Crystal record: Ga2AlPSb2 (I-4m2)

Ga2AlPSb2 was derived from Ga2AlPAs2 (I-4m2; itself made from GaAs by substitution) by replacing As by Sb.

Structure relaxed by PBEsol in the program VASP. Also run on that structure: G0W0@PBE (VASP). Relaxed separately: the machine-learned potential PET-OMat-S.

Computing times, on virtual CPUs of a shared server
Method | k-points | One run
PBEsol (VASP) | 6×6×6 | not given
rSCAN (GPAW) | 6×6×6 | 22 min on 4 CPUs
HSE06@PBE (GPAW) | 3×3×3 | 2 min on 2 CPUs
G0W0@PBE (VASP) | 3×3×3 | not given
PET-OMat-S | n/a | under 1 s on 1 CPU
One run is the wall time to compute the 6-atom cell from scratch, at fixed geometry with those k-points, plus any analysis of its bands, orbitals and charges, which differs between methods.

The G0W0@PBE gap is rough, as its k-mesh is coarse. The formation energy's elemental references include orthorhombic P. For the thermal conductivity, force constants were fitted to randomly displaced supercells, with k-meshes of their own, for the phonons' Boltzmann equation with three-phonon, four-phonon and isotope scattering. The crystal is perfect, ordered and at its 0 K volume, and conduction by electrons is left out. With PBEsol, half of 51 measured crystals came within a fifth and nine in ten within a factor of 1.7, not counting the softest and most anharmonic, for which no value is given. A random alloy can conduct several times less than an ordered one. A learned potential lacks long-range dipole forces, and is typically 10 to 25% from DFT.

The crystal is tetragonal (I-4m2). Its primitive cell in extended XYZ format, in Å:
6
Lattice="0 -4.1762 0 -4.1762 0 0 2.0881 -2.0881 -8.876" pbc="T T T"
Al -2.088 -2.088 0
P -2.088 -4.176 -4.438
Ga 0 -4.176 -3.173
Ga -2.088 -2.088 -5.702
Sb 0 -2.088 -7.276
Sb 0 -2.088 -1.6

At 0 K, PBEsol finds no imaginary vibration at the zone centre.

Property | Method and value
Band gap (eV) | PBEsol gives 0.43, G0W0@PBE gives 1.10
Formation energy (eV/atom) | PBEsol gives −0.144, PET-OMat-S gives −0.178
Volume per atom (Å³) | PBEsol gives 25.80, PET-OMat-S gives 26.88
Mean lattice thermal conductivity at 300 K (W/(m K)) | PBEsol gives 16.4, PET-OMat-S gives 16.9

In PBEsol the gap is indirect; the valence edge is mainly Sb p.